Relaxed structures: HfNbPtS6

In HfNbPtS6, every Nb atom was replaced by V, Sn or W. Each began in the structure of HfNbPtS6, and the atoms and the lattice relaxed within its symmetry.

HfVPtS6 (P3m1), spin-polarized, unstable to distortion according to a learned potential, relaxed in rVV10:
{"group": "P3m1", "cell": {"a": 3.554, "c": 16.554}, "sites": [["Hf", "1a", 0, 0, 0.6655], ["Pt", "1a", 0, 0, 0.3258], ["S", "1b", "1/3", "2/3", 0.089], ["S", "1b", "1/3", "2/3", 0.4033], ["S", "1b", "1/3", "2/3", 0.7564], ["S", "1c", "2/3", "1/3", 0.2488], ["S", "1c", "2/3", "1/3", 0.5744], ["S", "1c", "2/3", "1/3", 0.9285], ["V", "1a", 0, 0, 0.0084]]}

HfSnPtS6 (P3m1), relaxed in r2SCAN+rVV10:
{"group": "P3m1", "cell": {"a": 3.607, "c": 17.102}, "sites": [["Hf", "1a", 0, 0, 0.6584], ["Pt", "1a", 0, 0, 0.3343], ["S", "1b", "1/3", "2/3", 0.094], ["S", "1b", "1/3", "2/3", 0.4043], ["S", "1b", "1/3", "2/3", 0.7431], ["S", "1c", "2/3", "1/3", 0.2643], ["S", "1c", "2/3", "1/3", 0.5737], ["S", "1c", "2/3", "1/3", 0.9205], ["Sn", "1a", 0, 0, 0.0073]]}

HfWPtS6 (P3m1), unstable to distortion according to a learned potential, relaxed in rVV10:
{"group": "P3m1", "cell": {"a": 3.534, "c": 16.909}, "sites": [["Hf", "1a", 0, 0, 0.6638], ["Pt", "1a", 0, 0, 0.3292], ["S", "1b", "1/3", "2/3", 0.0915], ["S", "1b", "1/3", "2/3", 0.4056], ["S", "1b", "1/3", "2/3", 0.7535], ["S", "1c", "2/3", "1/3", 0.253], ["S", "1c", "2/3", "1/3", 0.5742], ["S", "1c", "2/3", "1/3", 0.9223], ["W", "1a", 0, 0, 0.0069]]}

HfVPtS6 (P3m1), held on the lattice of HfNbPtS6, spin-polarized, relaxed in r2SCAN+rVV10:
{"group": "P3m1", "cell": {"a": 3.52, "c": 17.063}, "sites": [["Hf", "1a", 0, 0, 0.6661], ["Pt", "1a", 0, 0, 0.3248], ["S", "1b", "1/3", "2/3", 0.0863], ["S", "1b", "1/3", "2/3", 0.3983], ["S", "1b", "1/3", "2/3", 0.7533], ["S", "1c", "2/3", "1/3", 0.2519], ["S", "1c", "2/3", "1/3", 0.5787], ["S", "1c", "2/3", "1/3", 0.9316], ["V", "1a", 0, 0, 0.0088]]}

HfVPtS6 (P3m1), held on the lattice of HfNbPtS6, spin-polarized, relaxed in rVV10:
{"group": "P3m1", "cell": {"a": 3.568, "c": 16.965}, "sites": [["Hf", "1a", 0, 0, 0.6657], ["Pt", "1a", 0, 0, 0.3256], ["S", "1b", "1/3", "2/3", 0.087], ["S", "1b", "1/3", "2/3", 0.4011], ["S", "1b", "1/3", "2/3", 0.7542], ["S", "1c", "2/3", "1/3", 0.2506], ["S", "1c", "2/3", "1/3", 0.5769], ["S", "1c", "2/3", "1/3", 0.9304], ["V", "1a", 0, 0, 0.0085]]}
